Relaxed structures: Mo3Al5

In Mo3Al5, every Mo atom was replaced by Ti, Ta or W. Each began in the structure of Mo3Al5, and the atoms and the lattice relaxed within its symmetry.

Mo3Al5 (P4/mmm), unstable to distortion according to a learned potential, relaxed in PBE (VASP):
{"group": "P4/mmm", "cell": {"a": 3.827, "c": 8.372}, "sites": [["Al", "1a", 0, 0, 0], ["Al", "4i", 0, 0.5, 0.2514], ["Mo", "1b", 0, 0, 0.5], ["Mo", "1c", 0.5, 0.5, 0], ["Mo", "1d", 0.5, 0.5, 0.5]]}

Mo3Al5 (P4/mmm), unstable to distortion according to a learned potential, relaxed in revTPSS (VASP):
{"group": "P4/mmm", "cell": {"a": 3.803, "c": 8.319}, "sites": [["Al", "1a", 0, 0, 0], ["Al", "4i", 0, 0.5, 0.2512], ["Mo", "1b", 0, 0, 0.5], ["Mo", "1c", 0.5, 0.5, 0], ["Mo", "1d", 0.5, 0.5, 0.5]]}

Ti3Al5 (P4/mmm), relaxed in PBE (VASP):
{"group": "P4/mmm", "cell": {"a": 3.917, "c": 8.357}, "sites": [["Al", "1a", 0, 0, 0], ["Al", "4i", 0, 0.5, 0.2521], ["Ti", "1b", 0, 0, 0.5], ["Ti", "1c", 0.5, 0.5, 0], ["Ti", "1d", 0.5, 0.5, 0.5]]}

Ti3Al5 (P4/mmm), relaxed in revTPSS (VASP):
{"group": "P4/mmm", "cell": {"a": 3.885, "c": 8.286}, "sites": [["Al", "1a", 0, 0, 0], ["Al", "4i", 0, 0.5, 0.2519], ["Ti", "1b", 0, 0, 0.5], ["Ti", "1c", 0.5, 0.5, 0], ["Ti", "1d", 0.5, 0.5, 0.5]]}

Ta3Al5 (P4/mmm), relaxed in revTPSS (VASP):
{"group": "P4/mmm", "cell": {"a": 3.945, "c": 8.253}, "sites": [["Al", "1a", 0, 0, 0], ["Al", "4i", 0, 0.5, 0.2503], ["Ta", "1b", 0, 0, 0.5], ["Ta", "1c", 0.5, 0.5, 0], ["Ta", "1d", 0.5, 0.5, 0.5]]}

W3Al5 (P4/mmm), unstable to distortion according to a learned potential, relaxed in PBE (VASP):
{"group": "P4/mmm", "cell": {"a": 3.844, "c": 8.35}, "sites": [["Al", "1a", 0, 0, 0], ["Al", "4i", 0, 0.5, 0.2498], ["W", "1b", 0, 0, 0.5], ["W", "1c", 0.5, 0.5, 0], ["W", "1d", 0.5, 0.5, 0.5]]}

W3Al5 (P4/mmm), unstable to distortion according to a learned potential, relaxed in revTPSS (VASP):
{"group": "P4/mmm", "cell": {"a": 3.799, "c": 8.299}, "sites": [["Al", "1a", 0, 0, 0], ["Al", "4i", 0, 0.5, 0.25], ["W", "1b", 0, 0, 0.5], ["W", "1c", 0.5, 0.5, 0], ["W", "1d", 0.5, 0.5, 0.5]]}

Ti3Al5 (P4/mmm), held on the lattice of Mo3Al5, relaxed in PBE (VASP):
{"group": "P4/mmm", "cell": {"a": 3.827, "c": 8.373}, "sites": [["Al", "1a", 0, 0, 0], ["Al", "4i", 0, 0.5, 0.2512], ["Ti", "1b", 0, 0, 0.5], ["Ti", "1c", 0.5, 0.5, 0], ["Ti", "1d", 0.5, 0.5, 0.5]]}

Ti3Al5 (P4/mmm), held on the lattice of Mo3Al5, relaxed in revTPSS (VASP):
{"group": "P4/mmm", "cell": {"a": 3.804, "c": 8.32}, "sites": [["Al", "1a", 0, 0, 0], ["Al", "4i", 0, 0.5, 0.2511], ["Ti", "1b", 0, 0, 0.5], ["Ti", "1c", 0.5, 0.5, 0], ["Ti", "1d", 0.5, 0.5, 0.5]]}
